Computed properties of Pb4S2SeTe (I-4m2)

This crystal was derived from Ge4S2SeTe (I-4m2; itself made from GeSe by substitution) by replacing Ge by Pb.

VASP relaxed the cell in r2SCAN, with PBE PAW potentials (S, Se, Te, Pb_d), a 500 eV cutoff, Gaussian smearing of 0.1 eV. A copy was also relaxed with PBE (VASP) and the machine-learned potential MACE-MPA-0.

Computing times, on virtual CPUs of a shared server
Method | k-points | One run
r2SCAN (VASP) | 9×9×9 | not given
r2SCAN (GPAW) | 9×9×9 | 9.3 min on 8 CPUs
PBE (VASP) | 9×9×9 | not given
MACE-MPA-0 | n/a | under 1 s on 1 CPU
One run is the wall time to compute the 8-atom cell from scratch, at fixed geometry with those k-points, plus any analysis of its bands, orbitals and charges, which differs between methods.

A machine-learned potential finds that this structure, once disturbed, distorts and gains at least 6 meV per atom. Spin-orbit coupling is left out of the properties listed below, though the crystal holds Pb and Te. The formation energy's elemental references include the S8 molecule.

data_Pb4S2SeTe
_symmetry_space_group_name_H-M 'I-4m2'
_symmetry_Int_Tables_number 119
_cell_length_a 6.2
_cell_length_b 6.2
_cell_length_c 12.304
_cell_angle_alpha 90
_cell_angle_beta 90
_cell_angle_gamma 90
loop_
_atom_site_label
_atom_site_fract_x
_atom_site_fract_y
_atom_site_fract_z
S1 0 0 0
S2 0 0.5 0.25
Pb1 0 0 0.2429
Pb2 0 0.5 0.0139
Se1 0 0 0.5
Te1 0.5 0 0.25

At 0 K, MACE-MPA-0 finds it unstable, with imaginary vibration at the zone centre (down to 60i cm⁻¹).

Property | Method and value
Band gap (eV) | r2SCAN gives 0.43, PBE gives 0.24
Formation energy (eV/atom) | r2SCAN gives −0.592, PBE gives −0.476, MACE-MPA-0 gives −0.487
Volume per atom (Å³) | r2SCAN gives 29.56, PBE gives 30.07, MACE-MPA-0 gives 30.24
Harmonic-mean electron mass (m_e) | r2SCAN gives 0.168
Harmonic-mean hole mass (m_e) | r2SCAN gives 0.12

In r2SCAN the gap is direct; the valence edge is mainly Te p and Pb s; the conduction edge is mainly Pb p.